Computed properties of Hf2CoNiSi4 (Pm)

Hf2CoNiSi4 was derived from Ti2CoNiSi4 (Pm; itself made from NiSi by substitution) by replacing Ti by Hf.

Method
The geometry is from r2SCAN (our DFT code, 500 eV cutoff) under symmetry constraints. Values from PBEsol (our DFT code) and the machine-learned potential SevenNet-l3i5 follow a separate relaxation.

Computing times, on virtual CPUs of a shared AMD EPYC server
Method | k-points | One run
r2SCAN (our DFT code) | 7×11×9 | 3.9 min on 1 CPU
r2SCAN (VASP) | 7×11×9 | not given
PBEsol (our DFT code) | 7×11×9 | 2.3 min on 1 CPU
HSE06 (our DFT code) | 6×9×7 | 2.9 min on 6 CPUs
SevenNet-l3i5 | n/a | under 1 s on 1 CPU
One run is the wall time to compute the 8-atom cell from scratch, at fixed geometry with those k-points, plus any analysis of its bands, orbitals and charges, which differs between methods.

The properties listed below are for a state with no moment on Co or Ni. The density of states is a broadened average over interpolated bands, and can be 20% or more from the value at the Fermi level itself.

Structure
The crystal is monoclinic (Pm). Its primitive cell in POSCAR format:
Hf2CoNiSi4
1.0
6.0411 0 -1.2933
0 3.8211 0
-1.1572 0 5.0097
Si Hf Co Ni
4 2 1 1
Direct
0.8793 0.5 0.7324
0.1242 0 0.2697
0.2429 0.5 0.6295
0.7593 0 0.3757
0.587 0 0.7914
0.4127 0.5 0.208
0.1095 0 0.7973
0.885 0.5 0.1961

Properties
Method | Formation energy (eV/atom) | Volume per atom (Å³) | Density of states at E_F (states/eV per atom)
r2SCAN | −0.589 | 13.74 | 0.31
PBEsol | −0.709 | 13.63 | 0.34
SevenNet-l3i5 | −0.606 | 14.27 | n/a

It has no band gap in r2SCAN. It has none in HSE06 either.